Tetragonal Lu12Fe3In2 from first principles

The starting structure is Materials Project mp-1211033.

VASP relaxed the atoms and the lattice in PBE, with PBE PAW potentials (Fe_pv, In_d, Lu_3), a 520 eV cutoff, Gaussian smearing of 0.1 eV and 4×4×4 k-points along the computed cell's own vectors. The spins are collinear and spin–orbit coupling is left out, so no moment has an orbital part. An atom's moment is the part within a sphere round it, so the atoms' moments needn't add up to the cell's. In a test, a search of spin orders like the one below ended with antiparallel spins for three in four known antiferromagnets, and with parallel ones for seven in eight ferromagnets.

Computing times, on virtual CPUs of a shared server
Method | k-points | Work | Runs | Total CPU time
PBE (VASP) | 4×4×4 | 1 cell of 17 atoms, relaxed | 7 | 6.2 h
A total includes any relaxation, mostly from another method's geometry, and further runs for band edges, spin states, other properties or references, whose cells and meshes can differ.

The PBE formation energy is against the pure elements, each relaxed by the same method, and has no fitted corrections. In a test on known compounds, such values lay typically 0.05 eV per atom from measured enthalpies, and over 0.18 in one case of ten. It doesn't show whether the crystal is stable against other compounds.

Net spin moment of the 17-atom cell: PBE gives 0.00 μB
Formation energy: PBE gives −0.208 eV/atom
Volume: PBE gives 24.64 Å³ per atom

In PBE the state given has no atom with a moment of 0.1 μB or more, and no gap or one of under 0.1 eV. Its spins started with sizes of 3 μB on Fe. The crystal was first relaxed from a start with parallel spins, and two other patterns of signs were then tried at that geometry. The first state is the one given. The nearest other had parallel spins, with a net moment of 0.12 μB for this cell, and lay within 1 meV per atom of Fe of it, above or below. So small a difference leaves the true order open. The relaxation kept the symmetry of the atoms and their starting spins. Any distortions of under 0.02 Å were then averaged out.

The crystal is tetragonal (I4/mmm). Its 17-atom cell in fractional coordinates:
a, b, c = 8.167, 8.167, 8.167 Å; α, β, γ = 108.41°, 108.41°, 111.61°
Fe 0.3832 0.3832 0
Fe 0.6168 0.6168 0
Fe 0 0 0
In 0 0.5 0.5
In 0.5 0 0.5
Lu 0.3078 0.3078 0.6156
Lu 0.6922 0.6922 0.3844
Lu 0.6922 0.3078 0
Lu 0.3078 0.6922 0
Lu 0.1908 0.4266 0.2358
Lu 0.8092 0.5734 0.7642
Lu 0.1908 0.955 0.7642
Lu 0.955 0.1908 0.7642
Lu 0.8092 0.045 0.2358
Lu 0.045 0.8092 0.2358
Lu 0.4266 0.1908 0.2358
Lu 0.5734 0.8092 0.7642

Spin moments in μB, in the same order of atoms:
PBE: 0.00 0.00 0.00 0.00 0.00 0.00 0.00 0.00 0.00 0.00 0.00 0.00 0.00 0.00 0.00 0.00 0.00